Relaxed structures: Sr3Cu2Ga7

Films of Sr3Cu2Ga7 with (100) faces were cut to different thicknesses. Each has the bulk's composition, and bare surfaces. Indices refer to the conventional cell of the ordered crystal (C2/m). The in-plane lattice was held at the bulk's, and all atoms relaxed.

Sr3Cu2Ga7 (C2/m), relaxed in r2SCAN+rVV10:
{"group": "C2/m", "cell": {"a": 9.739, "b": 5.631, "c": 9.233, "beta": 110.44}, "sites": [["Cu", "4i", 0.1643, 0.5, 0.9896], ["Ga", "2d", 0, 0.5, 0.5], ["Ga", "4i", 0.0798, 0.5, 0.2279], ["Ga", "8j", 0.1761, 0.2433, 0.7716], ["Sr", "2a", 0, 0, 0], ["Sr", "4i", 0.1426, 0, 0.4283]]}

The (100) surface of Sr3Cu2Ga7 (C2/m), 4.6 Å film, relaxed in r2SCAN:
12
Lattice="9.2771 0 0 0 5.6617 0 0 0 16.1971" pbc="T T F"
Sr 5.365 2.831 6.302
Cu 1.025 0 6.895
Ga 3.436 0 7.03
Ga 8.248 1.415 6.975
Ga 8.248 4.247 6.975
Ga 6.361 0 8.099
Sr 1.723 2.831 8.099
Ga 0.009 0 9.167
Ga 4.475 1.415 9.222
Ga 4.475 4.247 9.222
Cu 2.42 0 9.302
Sr 7.357 2.831 9.895

The (100) surface of Sr3Cu2Ga7 (C2/m), 4.6 Å film, relaxed in PBEsol:
12
Lattice="9.1942 0 0 0 5.6173 0 0 0 16.1971" pbc="T T F"
Sr 5.315 2.809 6.33
Cu 1.029 0 6.928
Ga 8.183 1.422 6.949
Ga 8.183 4.196 6.949
Ga 3.444 0 7.023
Ga 6.304 0 8.099
Sr 1.707 2.809 8.099
Ga 9.164 0 9.174
Ga 4.426 1.422 9.248
Ga 4.426 4.196 9.248
Cu 2.385 0 9.269
Sr 7.293 2.809 9.867

The (100) surface of Sr3Cu2Ga7 (C2/m), 9.1 Å film, relaxed in r2SCAN:
24
Lattice="9.2771 0 0 0 5.6617 0 0 0 20.7542" pbc="T T F"
Sr 5.283 2.831 6.425
Ga 8.344 1.358 6.67
Ga 8.344 4.304 6.67
Cu 1.138 0 7.04
Ga 3.558 0 7.275
Ga 6.284 0 7.88
Sr 1.751 2.831 8.172
Ga 9.206 0 9.12
Sr 7.523 2.831 9.383
Ga 4.45 1.446 9.507
Ga 4.45 4.216 9.507
Cu 2.4 0 9.6
Ga 0.717 1.385 11.248
Cu 2.768 2.831 11.155
Ga 0.717 4.277 11.248
Sr 6.921 0 11.371
Ga 5.238 2.831 11.634
Sr 3.417 0 12.582
Ga 8.161 2.831 12.874
Ga 1.609 2.831 13.48
Cu 4.03 2.831 13.714
Ga 6.101 1.473 14.084
Ga 6.101 4.189 14.084
Sr 9.162 0 14.329

The (100) surface of Sr3Cu2Ga7 (C2/m), 9.1 Å film, relaxed in PBEsol:
24
Lattice="9.1942 0 0 0 5.6173 0 0 0 20.7542" pbc="T T F"
Sr 5.226 2.809 6.477
Ga 8.272 1.378 6.673
Ga 8.272 4.24 6.673
Cu 1.124 0 7.043
Ga 3.528 0 7.294
Ga 6.25 0 7.904
Sr 1.736 2.809 8.197
Ga 9.087 0 9.105
Sr 7.457 2.809 9.396
Ga 4.413 1.435 9.519
Ga 4.413 4.183 9.519
Cu 2.36 0 9.608
Cu 2.761 2.809 11.146
Ga 0.708 1.374 11.235
Ga 0.708 4.243 11.235
Sr 6.859 0 11.358
Ga 5.228 2.809 11.649
Sr 3.386 0 12.557
Ga 8.065 2.809 12.85
Ga 1.593 2.809 13.461
Cu 3.997 2.809 13.711
Ga 6.043 1.431 14.082
Ga 6.043 4.186 14.082
Sr 9.089 0 14.277

The (100) surface of Sr3Cu2Ga7 (C2/m), 13.7 Å film, relaxed in r2SCAN:
36
Lattice="9.2771 0 0 0 5.6617 0 0 0 25.3114" pbc="T T F"
Sr 5.221 2.831 6.423
Ga 8.277 1.336 6.678
Ga 8.277 4.326 6.678
Cu 1.116 0 6.894
Ga 3.51 0 7.281
Ga 6.176 0 7.857
Sr 1.732 2.831 8.135
Ga 9.213 0 9.006
Sr 7.483 2.831 9.365
Ga 4.437 1.462 9.521
Ga 4.437 4.199 9.521
Cu 2.418 0 9.618
Ga 0.725 1.391 11.092
Ga 0.725 4.27 11.092
Cu 2.805 2.831 11.244
Sr 6.889 0 11.324
Ga 5.286 2.831 11.817
Sr 3.445 0 12.656
Ga 8.084 2.831 12.656
Ga 1.604 2.831 13.495
Sr 0.001 0 13.987
Cu 4.085 2.831 14.067
Ga 6.165 1.391 14.219
Ga 6.165 4.27 14.219
Cu 4.472 0 15.694
Ga 2.453 1.462 15.791
Ga 2.453 4.199 15.791
Sr 8.684 2.831 15.947
Ga 6.954 0 16.305
Sr 5.158 2.831 17.176
Ga 0.714 0 17.454
Ga 3.381 0 18.03
Cu 5.774 0 18.418
Ga 7.89 1.336 18.633
Ga 7.89 4.326 18.633
Sr 1.669 2.831 18.888

The (100) surface of Sr3Cu2Ga7 (C2/m), 13.7 Å film, relaxed in PBEsol:
36
Lattice="9.1942 0 0 0 5.6173 0 0 0 25.3114" pbc="T T F"
Sr 5.174 2.809 6.49
Ga 8.219 1.359 6.693
Ga 8.219 4.258 6.693
Cu 1.112 0 6.933
Ga 3.491 0 7.321
Ga 6.155 0 7.895
Sr 1.722 2.809 8.18
Ga 9.092 0 9.018
Sr 7.417 2.809 9.392
Cu 2.376 0 9.637
Ga 4.4 1.447 9.562
Ga 4.4 4.17 9.562
Ga 0.713 1.38 11.109
Ga 0.713 4.237 11.109
Cu 2.787 2.809 11.245
Sr 6.829 0 11.335
Ga 5.25 2.809 11.835
Sr 3.414 0 12.656
Ga 8.011 2.809 12.656
Ga 1.578 2.809 13.476
Sr -0.001 0 13.976
Cu 4.041 2.809 14.067
Ga 6.116 1.38 14.203
Ga 6.116 4.237 14.203
Cu 4.453 0 15.674
Ga 2.429 1.447 15.75
Ga 2.429 4.17 15.75
Sr 8.606 2.809 15.919
Ga 6.931 0 16.293
Sr 5.107 2.809 17.132
Ga 0.673 0 17.417
Ga 3.337 0 17.991
Cu 5.716 0 18.379
Ga 7.804 1.359 18.618
Ga 7.804 4.258 18.618
Sr 1.655 2.809 18.822

The (100) surface of Sr3Cu2Ga7 (C2/m), 13.7 Å film, relaxed in r2SCAN+rVV10:
36
Lattice="9.2324 0 0 0 5.6319 0 0 0 25.3114" pbc="T T F"
Sr 5.19 2.816 6.438
Ga 8.24 1.339 6.697
Ga 8.24 4.293 6.697
Cu 1.116 0 6.913
Ga 3.498 0 7.312
Ga 6.158 0 7.886
Sr 1.725 2.816 8.158
Ga 9.161 0 9.017
Sr 7.446 2.816 9.382
Ga 4.419 1.454 9.542
Ga 4.419 4.178 9.542
Cu 2.401 0 9.636
Ga 0.718 1.384 11.1
Ga 0.718 4.247 11.1
Cu 2.794 2.816 11.242
Sr 6.858 0 11.33
Ga 5.264 2.816 11.827
Sr 3.428 0 12.656
Ga 8.045 2.816 12.656
Ga 1.593 2.816 13.485
Sr 9.231 0 13.981
Cu 4.063 2.816 14.069
Ga 6.139 1.384 14.211
Ga 6.139 4.247 14.211
Cu 4.455 0 15.675
Ga 2.438 1.454 15.77
Ga 2.438 4.178 15.77
Sr 8.643 2.816 15.93
Ga 6.928 0 16.295
Sr 5.131 2.816 17.153
Ga 0.699 0 17.425
Ga 3.359 0 18
Cu 5.741 0 18.398
Ga 7.849 1.339 18.614
Ga 7.849 4.293 18.614
Sr 1.667 2.816 18.873
